Relaxed structures: GeSi2N4

Biaxial strain was applied to GeSi2N4 in the (100) plane. Positive strain is tensile. Indices refer to the conventional cell of the ordered crystal (Pm). On the hexagonal axes of the simpler crystal in which Si and Ge aren't told apart, (100) is of the type {10-10}. The atoms and the rest of the lattice relaxed, so that the only stress is the imposed one.

GeSi2N4 (Pm), relaxed in PBEsol (GPAW):
{"group": "Pm", "cell": {"a": 7.765, "b": 2.977, "c": 7.794, "beta": 119.62}, "sites": [["Ge", "1a", 0.1694, 0, 0.7689], ["Ge", "1a", 0.5983, 0, 0.8288], ["N", "1a", 0.3296, 0, 0.6573], ["N", "1a", 0.3412, 0, 0.0403], ["N", "1a", 0.6914, 0, 0.6516], ["N", "1a", 0.9728, 0, 0.3069], ["N", "1b", 0.0149, 0.5, 0.6999], ["N", "1b", 0.2969, 0.5, 0.3259], ["N", "1b", 0.667, 0.5, 0.3314], ["N", "1b", 0.686, 0.5, 0.9843], ["Si", "1a", 0.2314, 0, 0.4025], ["Si", "1b", 0.4102, 0.5, 0.1778], ["Si", "1b", 0.7593, 0.5, 0.5844], ["Si", "1b", 0.8316, 0.5, 0.24]]}

GeSi2N4 (Pm), -1% biaxial strain in the (100) plane, relaxed in PBEsol (GPAW):
{"group": "Pm", "cell": {"a": 7.716, "b": 2.948, "c": 7.792, "beta": 119.16}, "sites": [["Ge", "1a", 0.7695, 0, 0.1681], ["Ge", "1a", 0.8281, 0, 0.5934], ["N", "1a", 0.0395, 0, 0.3459], ["N", "1a", 0.3062, 0, 0.9742], ["N", "1a", 0.6517, 0, 0.689], ["N", "1a", 0.6563, 0, 0.3274], ["N", "1b", 0.324, 0.5, 0.2976], ["N", "1b", 0.3324, 0.5, 0.669], ["N", "1b", 0.7028, 0.5, 0.0133], ["N", "1b", 0.9844, 0.5, 0.6843], ["Si", "1a", 0.4005, 0, 0.2307], ["Si", "1b", 0.1785, 0.5, 0.4147], ["Si", "1b", 0.2398, 0.5, 0.8327], ["Si", "1b", 0.5862, 0.5, 0.7596]]}

GeSi2N4 (Pm), -0.5% biaxial strain in the (100) plane, relaxed in PBEsol (GPAW):
{"group": "Pm", "cell": {"a": 7.755, "b": 2.962, "c": 7.779, "beta": 119.39}, "sites": [["Ge", "1a", 0.7691, 0, 0.1687], ["Ge", "1a", 0.8284, 0, 0.5959], ["N", "1a", 0.0399, 0, 0.3435], ["N", "1a", 0.3066, 0, 0.9735], ["N", "1a", 0.6517, 0, 0.6903], ["N", "1a", 0.6568, 0, 0.3286], ["N", "1b", 0.325, 0.5, 0.2972], ["N", "1b", 0.3319, 0.5, 0.668], ["N", "1b", 0.7012, 0.5, 0.0141], ["N", "1b", 0.9844, 0.5, 0.6851], ["Si", "1a", 0.4015, 0, 0.2311], ["Si", "1b", 0.1782, 0.5, 0.4124], ["Si", "1b", 0.24, 0.5, 0.8322], ["Si", "1b", 0.5853, 0.5, 0.7595]]}

GeSi2N4 (Pm), +0.5% biaxial strain in the (100) plane, relaxed in PBEsol (GPAW):
{"group": "Pm", "cell": {"a": 7.752, "b": 2.992, "c": 7.811, "beta": 119.56}, "sites": [["Ge", "1a", 0.2285, 0, 0.8292], ["Ge", "1a", 0.5987, 0, 0.7687], ["N", "1a", 0.3271, 0, 0.6578], ["N", "1a", 0.3352, 0, 0.3072], ["N", "1a", 0.7017, 0, 0.0406], ["N", "1a", 0.9589, 0, 0.6514], ["N", "1b", 0.0302, 0.5, 0.3268], ["N", "1b", 0.2973, 0.5, 0.9842], ["N", "1b", 0.6649, 0.5, 0.3309], ["N", "1b", 0.683, 0.5, 0.6987], ["Si", "1a", 0.1717, 0, 0.4034], ["Si", "1b", 0.4089, 0.5, 0.2401], ["Si", "1b", 0.7696, 0.5, 0.1776], ["Si", "1b", 0.8243, 0.5, 0.5835]]}

GeSi2N4 (Pm), +1% biaxial strain in the (100) plane, relaxed in PBEsol (GPAW):
{"group": "Pm", "cell": {"a": 7.739, "b": 3.007, "c": 7.796, "beta": 119.11}, "sites": [["Ge", "1a", 0.2265, 0, 0.8295], ["Ge", "1a", 0.598, 0, 0.7686], ["N", "1a", 0.3266, 0, 0.6583], ["N", "1a", 0.3361, 0, 0.3074], ["N", "1a", 0.7042, 0, 0.041], ["N", "1a", 0.9577, 0, 0.6511], ["N", "1b", 0.0314, 0.5, 0.3276], ["N", "1b", 0.2962, 0.5, 0.9841], ["N", "1b", 0.6653, 0.5, 0.3305], ["N", "1b", 0.6811, 0.5, 0.6977], ["Si", "1a", 0.1723, 0, 0.4043], ["Si", "1b", 0.4094, 0.5, 0.24], ["Si", "1b", 0.7715, 0.5, 0.1773], ["Si", "1b", 0.8236, 0.5, 0.5826]]}

GeSi2N4 (Pm), +1% biaxial strain in the (100) plane, other dimensions held, relaxed in PBEsol (GPAW):
{"group": "Pm", "cell": {"a": 7.784, "b": 3.007, "c": 7.845, "beta": 119.51}, "sites": [["Ge", "1a", 0.2275, 0, 0.8283], ["Ge", "1a", 0.5987, 0, 0.7696], ["N", "1a", 0.3271, 0, 0.6578], ["N", "1a", 0.335, 0, 0.306], ["N", "1a", 0.7032, 0, 0.0416], ["N", "1a", 0.9578, 0, 0.6519], ["N", "1b", 0.0312, 0.5, 0.3275], ["N", "1b", 0.2974, 0.5, 0.9832], ["N", "1b", 0.665, 0.5, 0.331], ["N", "1b", 0.6818, 0.5, 0.6986], ["Si", "1a", 0.1726, 0, 0.4035], ["Si", "1b", 0.4089, 0.5, 0.2389], ["Si", "1b", 0.7708, 0.5, 0.1785], ["Si", "1b", 0.8232, 0.5, 0.5837]]}
